Relaxed structures: CuZnAs

Films of CuZnAs with (0001) faces were cut to different thicknesses. Each has the bulk's composition, and bare surfaces. Indices refer to the conventional cell of the ordered crystal (P-3m1). The in-plane lattice was held at the bulk's, and all atoms relaxed.

CuZnAs (P-3m1), relaxed in PBEsol (VASP):
{"group": "P-3m1", "cell": {"a": 4.003, "c": 7.225}, "sites": [["As", "2c", 0, 0, 0.3292], ["Cu", "2d", "1/3", "2/3", 0.2408], ["Zn", "2d", "1/3", "2/3", 0.8945]]}

The (0001) surface of CuZnAs (P-3m1), 7.2 Å film, relaxed in r2SCAN (VASP):
6
Lattice="4.0275 0 0 -2.0137 3.4879 0 0 0 17.7434" pbc="T T F"
As 0 0 6.554
Cu 2.014 1.163 7.135
Zn 0 2.325 8.038
Zn 2.014 1.163 9.705
Cu 0 2.325 10.609
As 0 0 11.189

The (0001) surface of CuZnAs (P-3m1), 7.2 Å film, relaxed in PBEsol (VASP):
6
Lattice="4.0032 0 0 -2.0016 3.4669 0 0 0 17.7434" pbc="T T F"
As 0 0 6.546
Cu 2.002 1.156 7.128
Zn 0 2.311 8.066
Zn 2.002 1.156 9.677
Cu 0 2.311 10.615
As 0 0 11.198

The (0001) surface of CuZnAs (P-3m1), 14.4 Å film, relaxed in r2SCAN (VASP):
12
Lattice="4.0275 0 0 -2.0137 3.4879 0 0 0 24.9532" pbc="T T F"
As 0 0 6.53
Cu 2.014 1.163 7.063
Zn 0 2.325 8.032
Zn 2.014 1.163 9.601
Cu 0 2.325 10.566
As 0 0 11.226
As 0 0 13.727
Cu 2.014 1.163 14.388
Zn 0 2.325 15.352
Zn 2.014 1.163 16.921
Cu 0 2.325 17.891
As 0 0 18.423

The (0001) surface of CuZnAs (P-3m1), 14.4 Å film, relaxed in PBEsol (VASP):
12
Lattice="4.0032 0 0 -2.0016 3.4669 0 0 0 24.9532" pbc="T T F"
As 0 0 6.533
Cu 2.002 1.156 7.072
Zn 0 2.311 8.06
Zn 2.002 1.156 9.592
Cu 0 2.311 10.581
As 0 0 11.224
As 0 0 13.729
Cu 2.002 1.156 14.372
Zn 0 2.311 15.361
Zn 2.002 1.156 16.894
Cu 0 2.311 17.882
As 0 0 18.42

The (0001) surface of CuZnAs (P-3m1), 21.6 Å film, relaxed in r2SCAN (VASP):
18
Lattice="4.0275 0 0 -2.0137 3.4879 0 0 0 32.1629" pbc="T T F"
As 0 0 6.488
Cu 2.014 1.163 7.042
Zn 0 2.325 8.028
Zn 2.014 1.163 9.58
Cu 0 2.325 10.558
As 0 0 11.241
As 0 0 13.707
Cu 2.014 1.163 14.346
Zn 0 2.325 15.3
Zn 2.014 1.163 16.863
Cu 0 2.325 17.817
As 0 0 18.456
As 0 0 20.922
Cu 2.014 1.163 21.605
Zn 0 2.325 22.583
Zn 2.014 1.163 24.135
Cu 0 2.325 25.121
As 0 0 25.675

The (0001) surface of CuZnAs (P-3m1), 21.6 Å film, relaxed in PBEsol (VASP):
18
Lattice="4.0032 0 0 -2.0016 3.4669 0 0 0 32.1629" pbc="T T F"
As 0 0 6.482
Cu 2.002 1.156 7.031
Zn 0 2.311 8.033
Zn 2.002 1.156 9.558
Cu 0 2.311 10.555
As 0 0 11.226
As 0 0 13.708
Cu 2.002 1.156 14.339
Zn 0 2.311 15.314
Zn 2.002 1.156 16.849
Cu 0 2.311 17.824
As 0 0 18.455
As 0 0 20.937
Cu 2.002 1.156 21.608
Zn 0 2.311 22.605
Zn 2.002 1.156 24.13
Cu 0 2.311 25.132
As 0 0 25.681
